Relaxed structures: Sc2In2AlN5

Hydrostatic pressure was applied to Sc2In2AlN5. The atoms and the lattice relaxed at each pressure.

Sc2In2AlN5 (R3m), relaxed in vdW-DF (SIESTA):
{"group": "R3m", "cell": {"a": 3.249, "c": 39.401}, "sites": [["Al", "3a", 0, 0, 0.4013], ["In", "3a", 0, 0, 0.0021], ["In", "3a", 0, 0, 0.1986], ["N", "3a", 0, 0, 0.0972], ["N", "3a", 0, 0, 0.2993], ["N", "3a", 0, 0, 0.4957], ["N", "3a", 0, 0, 0.7067], ["N", "3a", 0, 0, 0.9019], ["Sc", "3a", 0, 0, 0.6004], ["Sc", "3a", 0, 0, 0.7969]]}

Sc2In2AlN5 (R3m), at 2 GPa, relaxed in r2SCAN (our DFT code):
{"group": "R3m", "cell": {"a": 3.17, "c": 38.468}, "sites": [["Al", "3a", 0, 0, 0.4009], ["In", "3a", 0, 0, 0.0023], ["In", "3a", 0, 0, 0.1987], ["N", "3a", 0, 0, 0.0968], ["N", "3a", 0, 0, 0.3001], ["N", "3a", 0, 0, 0.4964], ["N", "3a", 0, 0, 0.7059], ["N", "3a", 0, 0, 0.9013], ["Sc", "3a", 0, 0, 0.6005], ["Sc", "3a", 0, 0, 0.7969]]}

Sc2In2AlN5 (R3m), at 2 GPa, relaxed in PBEsol (our DFT code):
{"group": "R3m", "cell": {"a": 3.163, "c": 38.272}, "sites": [["Al", "3a", 0, 0, 0.4011], ["In", "3a", 0, 0, 0.0022], ["In", "3a", 0, 0, 0.1987], ["N", "3a", 0, 0, 0.097], ["N", "3a", 0, 0, 0.2997], ["N", "3a", 0, 0, 0.4962], ["N", "3a", 0, 0, 0.706], ["N", "3a", 0, 0, 0.9015], ["Sc", "3a", 0, 0, 0.6005], ["Sc", "3a", 0, 0, 0.797]]}

Sc2In2AlN5 (R3m), at 2 GPa, relaxed in vdW-DF (SIESTA):
{"group": "R3m", "cell": {"a": 3.236, "c": 39.247}, "sites": [["Al", "3a", 0, 0, 0.4012], ["In", "3a", 0, 0, 0.0022], ["In", "3a", 0, 0, 0.1986], ["N", "3a", 0, 0, 0.0972], ["N", "3a", 0, 0, 0.2993], ["N", "3a", 0, 0, 0.4957], ["N", "3a", 0, 0, 0.7067], ["N", "3a", 0, 0, 0.9019], ["Sc", "3a", 0, 0, 0.6004], ["Sc", "3a", 0, 0, 0.7969]]}

Sc2In2AlN5 (R3m), at 4 GPa, relaxed in r2SCAN (our DFT code):
{"group": "R3m", "cell": {"a": 3.161, "c": 38.35}, "sites": [["Al", "3a", 0, 0, 0.5991], ["In", "3a", 0, 0, 0.8013], ["In", "3a", 0, 0, 0.9976], ["N", "3a", 0, 0, 0.0987], ["N", "3a", 0, 0, 0.2941], ["N", "3a", 0, 0, 0.5036], ["N", "3a", 0, 0, 0.6999], ["N", "3a", 0, 0, 0.9032], ["Sc", "3a", 0, 0, 0.2031], ["Sc", "3a", 0, 0, 0.3995]]}

Sc2In2AlN5 (R3m), at 4 GPa, relaxed in PBEsol (our DFT code):
{"group": "R3m", "cell": {"a": 3.154, "c": 38.153}, "sites": [["Al", "3a", 0, 0, 0.4011], ["In", "3a", 0, 0, 0.0022], ["In", "3a", 0, 0, 0.1987], ["N", "3a", 0, 0, 0.097], ["N", "3a", 0, 0, 0.2998], ["N", "3a", 0, 0, 0.4962], ["N", "3a", 0, 0, 0.706], ["N", "3a", 0, 0, 0.9015], ["Sc", "3a", 0, 0, 0.6005], ["Sc", "3a", 0, 0, 0.797]]}

Sc2In2AlN5 (R3m), at 4 GPa, relaxed in vdW-DF (SIESTA):
{"group": "R3m", "cell": {"a": 3.225, "c": 39.102}, "sites": [["Al", "3a", 0, 0, 0.5988], ["In", "3a", 0, 0, 0.8014], ["In", "3a", 0, 0, 0.9978], ["N", "3a", 0, 0, 0.0981], ["N", "3a", 0, 0, 0.2933], ["N", "3a", 0, 0, 0.5043], ["N", "3a", 0, 0, 0.7007], ["N", "3a", 0, 0, 0.9029], ["Sc", "3a", 0, 0, 0.2032], ["Sc", "3a", 0, 0, 0.3996]]}

Sc2In2AlN5 (R3m), at 8 GPa, relaxed in r2SCAN (our DFT code):
{"group": "R3m", "cell": {"a": 3.144, "c": 38.128}, "sites": [["Al", "3a", 0, 0, 0.599], ["In", "3a", 0, 0, 0.8013], ["In", "3a", 0, 0, 0.9976], ["N", "3a", 0, 0, 0.0987], ["N", "3a", 0, 0, 0.294], ["N", "3a", 0, 0, 0.5036], ["N", "3a", 0, 0, 0.6999], ["N", "3a", 0, 0, 0.9033], ["Sc", "3a", 0, 0, 0.2031], ["Sc", "3a", 0, 0, 0.3994]]}

Sc2In2AlN5 (R3m), at 8 GPa, relaxed in PBEsol (our DFT code):
{"group": "R3m", "cell": {"a": 3.136, "c": 37.923}, "sites": [["Al", "3a", 0, 0, 0.4011], ["In", "3a", 0, 0, 0.0023], ["In", "3a", 0, 0, 0.1987], ["N", "3a", 0, 0, 0.097], ["N", "3a", 0, 0, 0.2998], ["N", "3a", 0, 0, 0.4962], ["N", "3a", 0, 0, 0.7061], ["N", "3a", 0, 0, 0.9015], ["Sc", "3a", 0, 0, 0.6005], ["Sc", "3a", 0, 0, 0.797]]}

Sc2In2AlN5 (R3m), at 8 GPa, relaxed in vdW-DF (SIESTA):
{"group": "R3m", "cell": {"a": 3.203, "c": 38.832}, "sites": [["Al", "3a", 0, 0, 0.4012], ["In", "3a", 0, 0, 0.0023], ["In", "3a", 0, 0, 0.1986], ["N", "3a", 0, 0, 0.097], ["N", "3a", 0, 0, 0.2994], ["N", "3a", 0, 0, 0.4957], ["N", "3a", 0, 0, 0.7067], ["N", "3a", 0, 0, 0.9018], ["Sc", "3a", 0, 0, 0.6004], ["Sc", "3a", 0, 0, 0.7968]]}
